Relaxed structures: HfTi2VSi4

Hydrostatic pressure was applied to HfTi2VSi4. The atoms and the lattice relaxed at each pressure.

HfTi2VSi4 (Pmm2), at 2 GPa, relaxed in r2SCAN (VASP):
{"group": "Pmm2", "cell": {"a": 3.56, "b": 7.378, "c": 4.551}, "sites": [["Hf", "1a", 0, 0, 0.9813], ["Si", "2g", 0, 0.2442, 0.5055], ["Si", "2h", 0.5, 0.262, 0.1161], ["Ti", "1b", 0, 0.5, 0.0898], ["Ti", "1d", 0.5, 0.5, 0.6042], ["V", "1c", 0.5, 0, 0.4875]]}

HfTi2VSi4 (Pmm2), at 2 GPa, relaxed in PBEsol (Quantum ESPRESSO):
{"group": "Pmm2", "cell": {"a": 3.555, "b": 7.341, "c": 4.48}, "sites": [["Hf", "1a", 0, 0, 0.9831], ["Si", "2g", 0, 0.2465, 0.5127], ["Si", "2h", 0.5, 0.2619, 0.1086], ["Ti", "1b", 0, 0.5, 0.0876], ["Ti", "1d", 0.5, 0.5, 0.6039], ["V", "1c", 0.5, 0, 0.4887]]}

HfTi2VSi4 (Pmm2), at 4 GPa, relaxed in r2SCAN (VASP):
{"group": "Pmm2", "cell": {"a": 3.552, "b": 7.351, "c": 4.514}, "sites": [["Hf", "1a", 0, 0, 0.9826], ["Si", "2g", 0, 0.2449, 0.5071], ["Si", "2h", 0.5, 0.262, 0.1142], ["Ti", "1b", 0, 0.5, 0.0879], ["Ti", "1d", 0.5, 0.5, 0.6036], ["V", "1c", 0.5, 0, 0.4892]]}

HfTi2VSi4 (Pmm2), at 4 GPa, relaxed in PBEsol (Quantum ESPRESSO):
{"group": "Pmm2", "cell": {"a": 3.546, "b": 7.321, "c": 4.443}, "sites": [["Hf", "1a", 0, 0, 0.9849], ["Si", "2g", 0, 0.247, 0.5143], ["Si", "2h", 0.5, 0.2618, 0.1067], ["Ti", "1b", 0, 0.5, 0.0856], ["Ti", "1d", 0.5, 0.5, 0.6029], ["V", "1c", 0.5, 0, 0.4907]]}

HfTi2VSi4 (Pmm2), at 8 GPa, relaxed in r2SCAN (VASP):
{"group": "Pmm2", "cell": {"a": 3.537, "b": 7.302, "c": 4.446}, "sites": [["Hf", "1a", 0, 0, 0.9852], ["Si", "2g", 0, 0.2459, 0.5097], ["Si", "2h", 0.5, 0.2618, 0.1105], ["Ti", "1b", 0, 0.5, 0.085], ["Ti", "1d", 0.5, 0.5, 0.6028], ["V", "1c", 0.5, 0, 0.4926]]}

HfTi2VSi4 (Pmm2), at 8 GPa, relaxed in PBEsol (Quantum ESPRESSO):
{"group": "Pmm2", "cell": {"a": 3.521, "b": 7.361, "c": 4.316}, "sites": [["Hf", "1a", 0, 0, 0.9978], ["Si", "2g", 0, 0.2493, 0.5251], ["Si", "2h", 0.5, 0.2607, 0.0955], ["Ti", "1b", 0, 0.5, 0.0743], ["Ti", "1d", 0.5, 0.5, 0.5905], ["V", "1c", 0.5, 0, 0.5021]]}
